Relaxed structures: VAl3

Shear strain was applied to VAl3 between [100] and [001]. The strain is the decrease of the right angle between them, in hundredths of a radian. Only the atoms relaxed in the strained cells.

VAl3 (I4/mmm), relaxed in r2SCAN-L (VASP):
{"group": "I4/mmm", "cell": {"a": 3.733, "c": 8.219}, "sites": [["Al", "2b", 0, 0, 0.5], ["Al", "4d", 0, 0.5, 0.25], ["V", "2a", 0, 0, 0]]}

VAl3 (I4/mmm), relaxed in r2SCAN+rVV10 (VASP):
{"group": "I4/mmm", "cell": {"a": 3.736, "c": 8.224}, "sites": [["Al", "2b", 0, 0, 0.5], ["Al", "4d", 0, 0.5, 0.25], ["V", "2a", 0, 0, 0]]}

VAl3 (I4/mmm), +1.2% shear strain between [100] and [001], relaxed in r2SCAN (VASP):
{"group": "C2/m", "cell": {"a": 9.005, "b": 3.742, "c": 3.742, "beta": 113.86}, "sites": [["Al", "2d", 0, 0.5, 0.5], ["Al", "4i", 0.25, 0.5, 0.2492], ["V", "2a", 0, 0, 0]]}

VAl3 (I4/mmm), +1.2% shear strain between [100] and [001], relaxed in PBEsol (GPAW):
{"group": "C2/m", "cell": {"a": 9.029, "b": 3.746, "c": 3.746, "beta": 113.82}, "sites": [["Al", "2d", 0, 0.5, 0.5], ["Al", "4i", 0.25, 0, 0.7508], ["V", "2a", 0, 0, 0]]}

VAl3 (I4/mmm), +1.2% shear strain between [100] and [001], relaxed in r2SCAN-L (VASP):
{"group": "C2/m", "cell": {"a": 8.987, "b": 3.733, "c": 3.733, "beta": 113.86}, "sites": [["Al", "2d", 0, 0.5, 0.5], ["Al", "4i", 0.2499, 0, 0.7506], ["V", "2a", 0, 0, 0]]}

VAl3 (I4/mmm), +2.4% shear strain between [100] and [001], relaxed in r2SCAN (VASP):
{"group": "C2/m", "cell": {"a": 8.964, "b": 3.742, "c": 3.742, "beta": 113.29}, "sites": [["Al", "2d", 0, 0.5, 0.5], ["Al", "4i", 0.25, 0, 0.7516], ["V", "2a", 0, 0, 0]]}

VAl3 (I4/mmm), +2.4% shear strain between [100] and [001], relaxed in PBEsol (GPAW):
{"group": "C2/m", "cell": {"a": 8.988, "b": 3.746, "c": 3.746, "beta": 113.25}, "sites": [["Al", "2d", 0, 0.5, 0.5], ["Al", "4i", 0.25, 0, 0.7517], ["V", "2a", 0, 0, 0]]}

VAl3 (I4/mmm), +2.4% shear strain between [100] and [001], relaxed in r2SCAN-L (VASP):
{"group": "C2/m", "cell": {"a": 8.946, "b": 3.733, "c": 3.734, "beta": 113.28}, "sites": [["Al", "2d", 0, 0.5, 0.5], ["Al", "4i", 0.2499, 0, 0.7513], ["V", "2a", 0, 0, 0]]}

VAl3 (I4/mmm), +3.6% shear strain between [100] and [001], relaxed in r2SCAN (VASP):
{"group": "C2/m", "cell": {"a": 8.924, "b": 3.742, "c": 3.743, "beta": 112.72}, "sites": [["Al", "2d", 0, 0.5, 0.5], ["Al", "4i", 0.25, 0, 0.7524], ["V", "2a", 0, 0, 0]]}

VAl3 (I4/mmm), +3.6% shear strain between [100] and [001], relaxed in PBEsol (GPAW):
{"group": "C2/m", "cell": {"a": 8.948, "b": 3.746, "c": 3.746, "beta": 112.67}, "sites": [["Al", "2d", 0, 0.5, 0.5], ["Al", "4i", 0.25, 0, 0.7525], ["V", "2a", 0, 0, 0]]}

VAl3 (I4/mmm), +3.6% shear strain between [100] and [001], relaxed in r2SCAN-L (VASP):
{"group": "C2/m", "cell": {"a": 8.906, "b": 3.733, "c": 3.734, "beta": 112.71}, "sites": [["Al", "2d", 0, 0.5, 0.5], ["Al", "4i", 0.2498, 0, 0.752], ["V", "2a", 0, 0, 0]]}

VAl3 (I4/mmm), +3.6% shear strain between [100] and [001], relaxed in r2SCAN+rVV10 (VASP):
{"group": "C2/m", "cell": {"a": 8.911, "b": 3.736, "c": 3.737, "beta": 112.71}, "sites": [["Al", "2d", 0, 0.5, 0.5], ["Al", "4i", 0.25, 0, 0.7524], ["V", "2a", 0, 0, 0]]}

VAl3 (I4/mmm), +3.6% shear strain between [100] and [001], relaxed in HSE06 (VASP):
{"group": "C2/m", "cell": {"a": 8.923, "b": 3.736, "c": 3.736, "beta": 112.68}, "sites": [["Al", "2d", 0, 0.5, 0.5], ["Al", "4i", 0.25, 0.5, 0.2473], ["V", "2a", 0, 0, 0]]}
